Relaxed structures: Sr2Au2Bi

In Sr2Au2Bi, one Au atom in 12 was replaced by Cu, In or Pt. All runs used one cell of 30 atoms, in which the atoms and the lattice relaxed.

Cu substituting for Au in Sr2Au2Bi (P4/mbm), 1 in 12, relaxed in r2SCAN:
{"group": "Amm2", "cell": {"a": 12.892, "b": 11.56, "c": 11.518}, "sites": [["Au", "2a", 0, 0, 0.0947], ["Au", "4c", 0.3318, 0, 0.1207], ["Au", "4c", 0.3346, 0, 0.8822], ["Au", "4d", 0, 0.119, 0.5013], ["Au", "8f", 0.3336, 0.1186, 0.4959], ["Bi", "4d", 0, 0.2277, 0.7642], ["Bi", "8f", 0.3335, 0.2493, 0.2513], ["Cu", "2a", 0, 0, 0.8719], ["Sr", "2b", 0.5, 0, 0.3186], ["Sr", "2b", 0.5, 0, 0.6788], ["Sr", "4c", 0.1609, 0, 0.3171], ["Sr", "4c", 0.1724, 0, 0.6788], ["Sr", "4e", 0.5, 0.18, 0.0008], ["Sr", "8f", 0.169, 0.1815, 0.0043]]}

Cu substituting for Au in Sr2Au2Bi (P4/mbm), 1 in 12, relaxed in PBEsol:
{"group": "Amm2", "cell": {"a": 12.744, "b": 11.389, "c": 11.351}, "sites": [["Au", "2a", 0, 0, 0.1015], ["Au", "4c", 0.3327, 0, 0.1216], ["Au", "4c", 0.3337, 0, 0.8803], ["Au", "4d", 0, 0.1204, 0.5008], ["Au", "8f", 0.3328, 0.1201, 0.4977], ["Bi", "4d", 0, 0.2364, 0.7584], ["Bi", "8f", 0.3333, 0.2499, 0.751], ["Cu", "2a", 0, 0, 0.8761], ["Sr", "2b", 0.5, 0, 0.3211], ["Sr", "2b", 0.5, 0, 0.6778], ["Sr", "4c", 0.1621, 0, 0.3186], ["Sr", "4c", 0.1693, 0, 0.6785], ["Sr", "4e", 0.5, 0.1787, 0.0006], ["Sr", "8f", 0.1677, 0.1794, 0.0027]]}

In substituting for Au in Sr2Au2Bi (P4/mbm), 1 in 12, relaxed in r2SCAN:
{"group": "Amm2", "cell": {"a": 12.902, "b": 11.635, "c": 11.634}, "sites": [["Au", "2a", 0, 0, 0.1129], ["Au", "4c", 0.3331, 0, 0.1206], ["Au", "4c", 0.3332, 0, 0.8828], ["Au", "4d", 0, 0.1185, 0.5038], ["Au", "8f", 0.3373, 0.1183, 0.4951], ["Bi", "4d", 0, 0.2456, 0.7506], ["Bi", "8f", 0.3342, 0.2492, 0.2514], ["In", "2a", 0, 0, 0.8791], ["Sr", "2b", 0.5, 0, 0.3177], ["Sr", "2b", 0.5, 0, 0.6803], ["Sr", "4c", 0.1633, 0, 0.32], ["Sr", "4c", 0.1773, 0, 0.6742], ["Sr", "4e", 0.5, 0.1784, 0.9994], ["Sr", "8f", 0.1724, 0.1831, 0.0052]]}

In substituting for Au in Sr2Au2Bi (P4/mbm), 1 in 12, relaxed in PBEsol:
{"group": "Amm2", "cell": {"a": 12.816, "b": 11.445, "c": 11.448}, "sites": [["Au", "2a", 0, 0, 0.1157], ["Au", "4c", 0.3316, 0, 0.881], ["Au", "4c", 0.3331, 0, 0.1213], ["Au", "4d", 0, 0.1199, 0.5023], ["Au", "8f", 0.3376, 0.1196, 0.4961], ["Bi", "4d", 0, 0.2491, 0.7499], ["Bi", "8f", 0.3344, 0.25, 0.7515], ["In", "2a", 0, 0, 0.8786], ["Sr", "2b", 0.5, 0, 0.319], ["Sr", "2b", 0.5, 0, 0.6798], ["Sr", "4c", 0.165, 0, 0.3213], ["Sr", "4c", 0.1758, 0, 0.6723], ["Sr", "4e", 0.5, 0.1766, 0.9996], ["Sr", "8f", 0.1724, 0.1822, 0.0053]]}

Pt substituting for Au in Sr2Au2Bi (P4/mbm), 1 in 12, relaxed in r2SCAN:
{"group": "Amm2", "cell": {"a": 12.828, "b": 11.565, "c": 11.546}, "sites": [["Au", "2a", 0, 0, 0.1071], ["Au", "4c", 0.3325, 0, 0.1198], ["Au", "4c", 0.3364, 0, 0.8813], ["Au", "4d", 0, 0.1193, 0.4994], ["Au", "8f", 0.3327, 0.119, 0.4981], ["Bi", "4d", 0, 0.2327, 0.766], ["Bi", "8f", 0.3327, 0.2499, 0.2501], ["Pt", "2a", 0, 0, 0.8658], ["Sr", "2b", 0.5, 0, 0.3198], ["Sr", "2b", 0.5, 0, 0.6782], ["Sr", "4c", 0.1633, 0, 0.3185], ["Sr", "4c", 0.1679, 0, 0.6805], ["Sr", "4e", 0.5, 0.1804, 0.0004], ["Sr", "8f", 0.1669, 0.1779, 0.0011]]}

Pt substituting for Au in Sr2Au2Bi (P4/mbm), 1 in 12, relaxed in PBEsol:
{"group": "Amm2", "cell": {"a": 12.683, "b": 11.392, "c": 11.377}, "sites": [["Au", "2a", 0, 0, 0.1121], ["Au", "4c", 0.3327, 0, 0.1212], ["Au", "4c", 0.336, 0, 0.88], ["Au", "4d", 0, 0.1207, 0.5006], ["Au", "8f", 0.3322, 0.1206, 0.4992], ["Bi", "4d", 0, 0.238, 0.7596], ["Bi", "8f", 0.3324, 0.2498, 0.2499], ["Pt", "2a", 0, 0, 0.8695], ["Sr", "2b", 0.5, 0, 0.3219], ["Sr", "2b", 0.5, 0, 0.6771], ["Sr", "4c", 0.1637, 0, 0.3205], ["Sr", "4c", 0.1666, 0, 0.6804], ["Sr", "4e", 0.5, 0.179, 0.0005], ["Sr", "8f", 0.1654, 0.1758, 0.9993]]}
